Tetragonal ScAsSb from first principles

ScAsSb was modelled from UAsSb (P4/nmm) by replacing U by Ce, then replacing Ce by Sc.

PBEsol: plane-wave DFT (our DFT code), gave the structure
HSE12s+SOC: hybrid DFT (our DFT code), relaxed for itself
SevenNet-0: machine-learned potential, relaxed for itself
r2SCAN: meta-GGA DFT (VASP), relaxed for itself

Computing times, on virtual CPUs of a shared AMD EPYC server
Method | k-points | One run
PBEsol (our DFT code) | 9×9×4 | 25 s on 1 CPU
r2SCAN (VASP) | 9×9×4 | not given
TM (VASP) | 9×9×4 | not given
HSE12s+SOC (our DFT code) | 7×7×3 | 2.8 min on 16 CPUs
SevenNet-0 | n/a | under 1 s on 1 CPU
One run is the wall time to compute the 6-atom cell from scratch, at fixed geometry with those k-points, plus any analysis of its bands, orbitals and charges, which differs between methods.

A machine-learned potential finds that this structure, once disturbed, distorts and gains at least 181 meV per atom. HSE12s+SOC tends to make a metal's bands too wide and its moments too large, so a GGA is often nearer to measurement. HSE12s is a refit of the screened hybrid HSE06, with more exact exchange of half the range. The density of states is a broadened average over interpolated bands, and can be 20% or more from the value at the Fermi level itself.

The crystal is tetragonal (P4/nmm). Its primitive cell in extended XYZ format, in Å:
6
Lattice="4.0777 0 0 0 4.0777 0 0 0 7.8827" pbc="T T T"
As 0 2.039 2.712
As 2.039 0 5.171
Sb 2.039 2.039 0
Sb 0 0 0
Sc 0 2.039 5.379
Sc 2.039 0 2.504

At 0 K, PBEsol finds it unstable, with imaginary vibration at the zone centre (down to 29i cm⁻¹).

Property | PBEsol | HSE12s+SOC | SevenNet-0 | r2SCAN
Formation energy (eV/atom) | −0.600 | n/a | −0.604 | −0.641
Volume per atom (Å³) | 21.85 | 22.69 | 22.30 | 22.80
Density of states at E_F (states/eV per atom) | 0.59 | 0.57 | n/a | 0.62
Highest phonon at Γ (cm⁻¹) | 214 | n/a | 139 | 204

It has no band gap in PBEsol, and the states at the Fermi level are mainly As p, Sc d and Sb p. It has none in HSE12s+SOC either. With 12×12×6 k-points in place of 9×9×4, PBEsol gives a density of states at E_F of 0.65 states/eV per atom.